Relaxed structures: Ta2WCu

Films of Ta2WCu with (110) faces were cut to different thicknesses. Each has the bulk's composition, and bare surfaces. The in-plane lattice was held at the bulk's, and all atoms relaxed.

Ta2WCu (P4/mmm), relaxed in r2SCAN:
{"group": "P4/mmm", "cell": {"a": 3.252, "c": 6.026}, "sites": [["Cu", "1d", 0.5, 0.5, 0.5], ["Ta", "2g", 0, 0, 0.2527], ["W", "1c", 0.5, 0.5, 0]]}

Ta2WCu (P4/mmm), relaxed in r2SCAN+SOC:
{"group": "P4/mmm", "cell": {"a": 3.248, "c": 6.042}, "sites": [["Cu", "1d", 0.5, 0.5, 0.5], ["Ta", "2g", 0, 0, 0.2528], ["W", "1c", 0.5, 0.5, 0]]}

The (110) surface of Ta2WCu (P4/mmm), 4.6 Å film, relaxed in r2SCAN:
8
Lattice="6.0258 0 0 0 4.5998 0 0 0 15.2903" pbc="T T F"
Cu 3.013 0 6.516
W 0 0 6.558
Ta 1.459 2.3 6.61
Ta 4.567 2.3 6.61
Ta 1.459 0 8.681
Ta 4.567 0 8.681
W 0 2.3 8.732
Cu 3.013 2.3 8.775

The (110) surface of Ta2WCu (P4/mmm), 4.6 Å film, relaxed in PBEsol:
8
Lattice="5.97 0 0 0 4.5804 0 0 0 15.2903" pbc="T T F"
Cu 2.985 0 6.49
W 0 0 6.555
Ta 1.456 2.29 6.623
Ta 4.514 2.29 6.623
Ta 1.456 0 8.668
Ta 4.514 0 8.668
W 0 2.29 8.736
Cu 2.985 2.29 8.801

The (110) surface of Ta2WCu (P4/mmm), 4.6 Å film, relaxed in r2SCAN+SOC:
8
Lattice="6.0418 0 0 0 4.5939 0 0 0 15.2903" pbc="T T F"
Cu 3.021 0 6.525
W 0 0 6.561
Ta 1.463 2.297 6.606
Ta 4.578 2.297 6.606
Ta 1.463 0 8.685
Ta 4.578 0 8.685
W 0 2.297 8.73
Cu 3.021 2.297 8.765

The (110) surface of Ta2WCu (P4/mmm), 6.9 Å film, relaxed in r2SCAN:
12
Lattice="6.0258 0 0 0 4.5998 0 0 0 17.5806" pbc="T T F"
Ta 1.437 2.3 6.523
Ta 4.589 2.3 6.523
W 0 0 6.565
Cu 3.013 0 6.575
Ta 1.505 0 8.79
Ta 4.521 0 8.79
W 0 2.3 8.79
Cu 3.013 2.3 8.79
W 0 0 11.015
Cu 3.013 0 11.006
Ta 1.437 2.3 11.057
Ta 4.589 2.3 11.057

The (110) surface of Ta2WCu (P4/mmm), 6.9 Å film, relaxed in PBEsol:
12
Lattice="5.97 0 0 0 4.5804 0 0 0 17.5806" pbc="T T F"
Ta 1.434 2.29 6.537
Ta 4.536 2.29 6.537
W 0 0 6.576
Cu 2.985 0 6.563
Ta 1.499 0 8.79
Ta 4.471 0 8.79
W 0 2.29 8.79
Cu 2.985 2.29 8.79
W 0 0 11.005
Cu 2.985 0 11.018
Ta 1.434 2.29 11.044
Ta 4.536 2.29 11.044

The (110) surface of Ta2WCu (P4/mmm), 6.9 Å film, relaxed in r2SCAN+SOC:
12
Lattice="6.0418 0 0 0 4.5939 0 0 0 17.5806" pbc="T T F"
Ta 1.445 2.297 6.526
Ta 4.597 2.297 6.526
W 0 0 6.567
Cu 3.021 0 6.579
Ta 1.509 0 8.79
Ta 4.532 0 8.79
W 0 2.297 8.79
Cu 3.021 2.297 8.79
W 0 0 11.014
Cu 3.021 0 11.002
Ta 1.445 2.297 11.055
Ta 4.597 2.297 11.055

The (110) surface of Ta2WCu (P4/mmm), 9.2 Å film, relaxed in r2SCAN:
16
Lattice="6.0258 0 0 0 4.5998 0 0 0 19.8708" pbc="T T F"
W 0 0 6.537
Cu 3.013 0 6.521
Ta 1.452 2.3 6.559
Ta 4.574 2.3 6.559
Ta 1.52 0 8.734
Ta 4.506 0 8.734
W 0 2.3 8.8
Cu 3.013 2.3 8.866
Cu 3.013 0 11.005
W 0 0 11.07
Ta 1.52 2.3 11.137
Ta 4.506 2.3 11.137
Ta 1.452 0 13.312
Ta 4.574 0 13.312
W 0 2.3 13.333
Cu 3.013 2.3 13.349

The (110) surface of Ta2WCu (P4/mmm), 9.2 Å film, relaxed in PBEsol:
16
Lattice="5.97 0 0 0 4.5804 0 0 0 19.8708" pbc="T T F"
Cu 2.985 0 6.517
W 0 0 6.551
Ta 1.446 2.29 6.575
Ta 4.524 2.29 6.575
Ta 1.511 0 8.742
Ta 4.459 0 8.742
W 0 2.29 8.807
Cu 2.985 2.29 8.861
Cu 2.985 0 11.009
W 0 0 11.064
Ta 1.511 2.29 11.129
Ta 4.459 2.29 11.129
Ta 1.446 0 13.296
Ta 4.524 0 13.296
W 0 2.29 13.32
Cu 2.985 2.29 13.354

The (110) surface of Ta2WCu (P4/mmm), 9.2 Å film, relaxed in r2SCAN+SOC:
16
Lattice="6.0418 0 0 0 4.5939 0 0 0 19.8708" pbc="T T F"
W 0 0 6.543
Cu 3.021 0 6.528
Ta 1.457 2.297 6.559
Ta 4.584 2.297 6.559
Ta 1.524 0 8.737
Ta 4.518 0 8.737
W 0 2.297 8.802
Cu 3.021 2.297 8.864
Cu 3.021 0 11.007
W 0 0 11.068
Ta 1.524 2.297 11.134
Ta 4.518 2.297 11.134
Ta 1.457 0 13.312
Ta 4.584 0 13.312
W 0 2.297 13.328
Cu 3.021 2.297 13.342

The (110) surface of Ta2WCu (P4/mmm), 11.5 Å film, relaxed in r2SCAN:
20
Lattice="6.0258 0 0 0 4.5998 0 0 0 22.1611" pbc="T T F"
W 0 0 6.55
Cu 3.013 0 6.541
Ta 1.442 2.3 6.537
Ta 4.583 2.3 6.537
Ta 1.522 0 8.753
Ta 4.504 0 8.753
W 0 2.3 8.784
Cu 3.013 2.3 8.812
W 0 0 11.081
Cu 3.013 0 11.081
Ta 1.523 2.3 11.081
Ta 4.502 2.3 11.081
Cu 3.013 2.3 13.349
Ta 1.522 0 13.408
Ta 4.504 0 13.408
W 0 2.3 13.377
W 0 0 15.612
Cu 3.013 0 15.62
Ta 1.442 2.3 15.625
Ta 4.583 2.3 15.625

The (110) surface of Ta2WCu (P4/mmm), 11.5 Å film, relaxed in PBEsol:
20
Lattice="5.97 0 0 0 4.5804 0 0 0 22.1611" pbc="T T F"
Cu 2.985 0 6.54
W 0 0 6.569
Ta 1.439 2.29 6.558
Ta 4.531 2.29 6.558
Ta 1.513 0 8.766
Ta 4.457 0 8.766
W 0 2.29 8.795
Cu 2.985 2.29 8.823
W 0 0 11.081
Cu 2.985 0 11.081
Ta 1.514 2.29 11.081
Ta 4.456 2.29 11.081
Cu 2.985 2.29 13.339
Ta 1.513 0 13.395
Ta 4.457 0 13.395
W 0 2.29 13.367
W 0 0 15.592
Cu 2.985 0 15.621
Ta 1.439 2.29 15.603
Ta 4.531 2.29 15.603

The (110) surface of Ta2WCu (P4/mmm), 11.5 Å film, relaxed in r2SCAN+SOC:
20
Lattice="6.0418 0 0 0 4.5939 0 0 0 22.1611" pbc="T T F"
Cu 3.021 0 6.547
Ta 1.448 2.297 6.539
Ta 4.594 2.297 6.539
W 0 0 6.553
Ta 1.526 0 8.756
Ta 4.516 0 8.756
W 0 2.297 8.787
Cu 3.021 2.297 8.81
W 0 0 11.081
Cu 3.021 0 11.081
Ta 1.529 2.297 11.081
Ta 4.513 2.297 11.081
Ta 1.526 0 13.405
Ta 4.516 0 13.405
W 0 2.297 13.374
Cu 3.021 2.297 13.351
W 0 0 15.608
Cu 3.021 0 15.614
Ta 1.448 2.297 15.622
Ta 4.594 2.297 15.622
